Relaxed structures: PtNiSi2

A uniaxial stress strained PtNiSi2 along [100]. Positive strain is tensile. Indices refer to the conventional cell of the ordered crystal (Pmn21). The atoms and the rest of the lattice relaxed, so that the only stress is the imposed one.

PtNiSi2 (Pmn21), -1% uniaxial strain along [100], relaxed in PBEsol (VASP):
{"group": "Pmn2_1", "cell": {"a": 3.462, "b": 5.364, "c": 5.78}, "sites": [["Ni", "2a", 0, 0.2537, 0.6928], ["Pt", "2a", 0, 0.7583, 0.8149], ["Si", "2a", 0, 0.4277, 0.0795], ["Si", "2a", 0, 0.9214, 0.4128]]}

PtNiSi2 (Pmn21), +1% uniaxial strain along [100], relaxed in PBEsol (VASP):
{"group": "Pmn2_1", "cell": {"a": 3.532, "b": 5.317, "c": 5.739}, "sites": [["Ni", "2a", 0, 0.2536, 0.6926], ["Pt", "2a", 0, 0.7582, 0.8146], ["Si", "2a", 0, 0.427, 0.0835], ["Si", "2a", 0, 0.9215, 0.4093]]}

PtNiSi2 (Pmn21), +2% uniaxial strain along [100], relaxed in PBEsol (VASP):
{"group": "Pmn2_1", "cell": {"a": 3.567, "b": 5.295, "c": 5.718}, "sites": [["Ni", "2a", 0, 0.2536, 0.6925], ["Pt", "2a", 0, 0.7581, 0.8145], ["Si", "2a", 0, 0.4267, 0.0856], ["Si", "2a", 0, 0.9215, 0.4075]]}

PtNiSi2 (Pmn21), +2% uniaxial strain along [100], other dimensions held, relaxed in PBEsol (VASP):
{"group": "Pmn2_1", "cell": {"a": 3.567, "b": 5.341, "c": 5.759}, "sites": [["Ni", "2a", 0, 0.2523, 0.6933], ["Pt", "2a", 0, 0.7569, 0.8136], ["Si", "2a", 0, 0.4273, 0.0842], ["Si", "2a", 0, 0.9233, 0.4088]]}
